Relaxed structures: In2NAs

Films of In2NAs with (110) faces were cut to different thicknesses. Each has the bulk's composition, and bare surfaces. Indices refer to the conventional cell of the ordered crystal (Pmc21). The in-plane lattice was held at the bulk's, and all atoms relaxed.

The (110) surface of In2NAs (Pmc21), 6.7 Å film, relaxed in r2SCAN:
16
Lattice="6.3971 0 0 0 7.8359 0 0 0 17.7591" pbc="T T F"
As 0.703 2.012 6.01
In 3.062 2.278 6.962
N 0.865 5.826 7.103
In 2.899 5.667 7.291
In 6.233 4.014 7.503
As 4.103 0.067 7.74
In 0.35 7.787 7.651
N 4.045 3.953 7.832
N 0.847 7.757 9.927
As 0.905 3.807 10.02
In 3.549 3.922 10.109
In 3.035 7.695 10.256
In 6.098 6.043 10.468
N 4.064 5.884 10.656
In 6.261 1.596 10.797
As 3.902 1.862 11.749

The (110) surface of In2NAs (Pmc21), 6.7 Å film, relaxed in PBEsol:
16
Lattice="6.3749 0 0 0 7.8167 0 0 0 17.7591" pbc="T T F"
As 0.684 2.002 6.006
In 3.037 2.274 6.97
N 0.861 5.81 7.111
In 2.89 5.656 7.334
In 6.215 3.995 7.515
As 4.099 0.076 7.749
In 0.364 7.776 7.663
N 4.035 3.937 7.841
N 0.847 7.744 9.919
As 0.911 3.789 10.01
In 3.552 3.905 10.097
In 3.027 7.686 10.244
In 6.077 6.025 10.425
N 4.048 5.871 10.648
In 6.225 1.59 10.79
As 3.872 1.863 11.753

The (110) surface of In2NAs (Pmc21), 10.1 Å film, relaxed in r2SCAN:
24
Lattice="6.3971 0 0 0 7.8359 0 0 0 21.1316" pbc="T T F"
As 0.689 1.937 6.087
N 0.778 5.878 6.977
In 3.006 2.262 7.108
In 2.802 5.671 7.059
In 6.188 4.052 7.411
As 4.088 7.808 7.715
N 4.002 4.041 7.768
In 0.33 7.766 7.846
As 0.858 3.88 9.867
In 3.505 4.125 9.984
N 0.877 7.741 10.04
In 3.07 7.608 10.174
In 6.268 6.038 10.958
In 0.306 1.686 11.147
N 4.076 5.906 11.092
As 4.057 1.931 11.264
In 3.529 5.881 13.286
N 0.804 1.769 13.364
As 0.89 5.839 13.417
In 2.989 1.759 13.721
In 6.204 3.549 14.023
In 6.001 0.14 14.073
N 3.977 7.769 14.155
As 3.888 3.874 15.044

The (110) surface of In2NAs (Pmc21), 10.1 Å film, relaxed in PBEsol:
24
Lattice="6.3749 0 0 0 7.8167 0 0 0 21.1316" pbc="T T F"
As 0.669 1.918 6.098
N 0.761 5.867 6.971
In 2.97 2.264 7.141
In 2.782 5.662 7.101
In 6.161 4.038 7.413
As 4.08 7.8 7.717
N 3.99 4.033 7.78
In 0.337 7.747 7.871
As 0.868 3.869 9.853
In 3.513 4.113 9.989
N 0.885 7.717 10.045
In 3.073 7.595 10.168
In 6.261 6.018 10.963
In 0.325 1.683 11.143
N 4.072 5.896 11.087
As 4.055 1.927 11.278
In 3.524 5.867 13.26
N 0.803 1.763 13.352
As 0.893 5.814 13.414
In 2.974 1.759 13.718
In 5.97 0.135 14.031
In 6.158 3.533 13.99
N 3.949 7.746 14.161
As 3.856 3.879 15.033

The (110) surface of In2NAs (Pmc21), 13.5 Å film, relaxed in r2SCAN:
32
Lattice="6.3971 0 0 0 7.8359 0 0 0 24.5041" pbc="T T F"
As 0.648 1.967 6.074
N 0.735 5.892 7.041
In 2.956 2.29 7.119
In 2.755 5.66 7.096
In 6.148 4.055 7.443
As 4.063 7.82 7.608
N 3.966 4.046 7.832
In 0.295 7.812 7.857
As 0.835 3.828 9.889
N 0.858 7.785 10.038
In 3.461 4.13 10.051
In 3.042 7.618 10.059
In 6.268 6.041 10.888
N 4.075 5.968 11.05
As 4.088 1.86 11.213
In 0.333 1.684 11.297
In 3.531 6.064 13.207
As 0.889 5.888 13.291
N 0.876 1.78 13.454
In 3.07 1.707 13.616
In 6.24 0.13 14.445
In 0.262 3.617 14.453
N 4.057 7.799 14.466
As 4.034 3.92 14.615
In 3.493 7.772 16.647
N 0.768 3.702 16.672
As 0.864 7.763 16.896
In 2.949 3.692 17.061
In 5.953 2.088 17.408
In 6.154 5.458 17.385
N 3.933 1.856 17.463
As 3.847 5.781 18.43

The (110) surface of In2NAs (Pmc21), 13.5 Å film, relaxed in PBEsol:
32
Lattice="6.3749 0 0 0 7.8167 0 0 0 24.5041" pbc="T T F"
As 0.62 1.957 6.093
In 2.728 5.659 7.15
N 0.71 5.889 7.052
In 2.91 2.302 7.166
In 6.114 4.049 7.455
As 4.05 0.004 7.604
N 3.948 4.046 7.856
In 0.294 7.804 7.892
As 0.843 3.811 9.886
In 3.462 4.13 10.065
In 3.047 7.61 10.055
N 0.866 7.768 10.051
In 6.262 6.023 10.889
N 4.075 5.966 11.049
As 4.088 1.864 11.22
In 0.351 1.678 11.309
In 3.538 6.051 13.195
As 0.901 5.865 13.284
N 0.888 1.763 13.455
In 3.074 1.706 13.615
In 6.234 0.119 14.449
In 0.274 3.599 14.439
N 4.054 7.778 14.453
As 4.03 3.918 14.618
N 0.761 3.682 16.648
In 3.482 7.741 16.612
As 0.862 7.725 16.9
In 2.926 3.68 17.049
In 6.098 5.427 17.338
In 5.916 2.07 17.354
N 3.898 1.84 17.452
As 3.807 5.771 18.411

The (110) surface of In2NAs (Pmc21), 16.9 Å film, relaxed in r2SCAN:
40
Lattice="6.3971 0 0 0 7.8359 0 0 0 27.8765" pbc="T T F"
As 0.629 1.97 6.076
N 0.707 5.911 7.027
In 2.93 2.299 7.135
In 2.727 5.672 7.073
In 6.12 4.072 7.419
As 4.038 7.822 7.614
N 3.942 4.066 7.821
In 0.27 7.821 7.869
As 0.817 3.852 9.858
In 3.438 4.165 10.041
In 3.014 7.608 10.064
N 0.835 7.8 10.057
In 6.253 6.045 10.902
As 4.083 1.877 11.138
N 4.057 5.979 11.092
In 0.32 1.73 11.295
As 0.871 5.835 13.299
In 3.496 6.072 13.254
N 0.865 1.825 13.447
In 3.045 1.716 13.51
N 4.063 0.024 14.43
In 6.244 0.132 14.366
In 0.297 3.613 14.622
As 4.07 3.85 14.577
In 3.519 0.119 16.582
As 0.884 7.808 16.738
N 0.858 3.706 16.784
In 3.054 3.639 16.974
N 4.033 1.885 17.82
In 6.213 2.077 17.812
In 0.239 5.519 17.836
As 4.015 5.832 18.018
In 3.469 1.863 20.007
N 0.744 5.619 20.055
As 0.839 1.863 20.262
In 2.922 5.613 20.458
In 6.129 7.386 20.741
N 3.906 3.774 20.849
In 5.926 4.012 20.803
As 3.827 7.715 21.8

The (110) surface of In2NAs (Pmc21), 16.9 Å film, relaxed in PBEsol:
40
Lattice="6.3749 0 0 0 7.8167 0 0 0 27.8765" pbc="T T F"
As 0.598 1.965 6.104
N 0.677 5.916 7.044
In 2.695 5.678 7.135
In 2.88 2.318 7.195
In 6.081 4.073 7.435
As 4.02 0.011 7.618
In 0.265 0.003 7.914
N 3.92 4.074 7.854
As 0.823 3.846 9.857
In 3.437 4.174 10.064
In 3.016 7.605 10.068
N 0.84 7.79 10.08
In 6.244 6.034 10.911
As 4.083 1.888 11.148
N 4.056 5.985 11.102
In 0.338 1.736 11.312
As 0.88 5.806 13.301
In 3.496 6.07 13.25
In 3.05 1.72 13.515
N 0.876 1.816 13.454
N 4.064 0.029 14.423
In 6.238 0.124 14.361
In 0.308 3.591 14.626
As 4.067 3.855 14.576
In 3.526 0.108 16.564
As 0.895 7.773 16.729
N 0.868 3.676 16.775
In 3.057 3.626 16.965
N 4.027 1.871 17.797
In 6.203 2.055 17.809
In 0.25 5.487 17.812
As 4.011 5.815 18.019
In 3.452 1.841 19.962
N 0.733 5.587 20.023
As 0.833 1.833 20.258
In 2.893 5.588 20.442
In 5.882 3.983 20.742
In 6.067 7.343 20.682
N 3.865 3.745 20.833
As 3.785 7.695 21.773
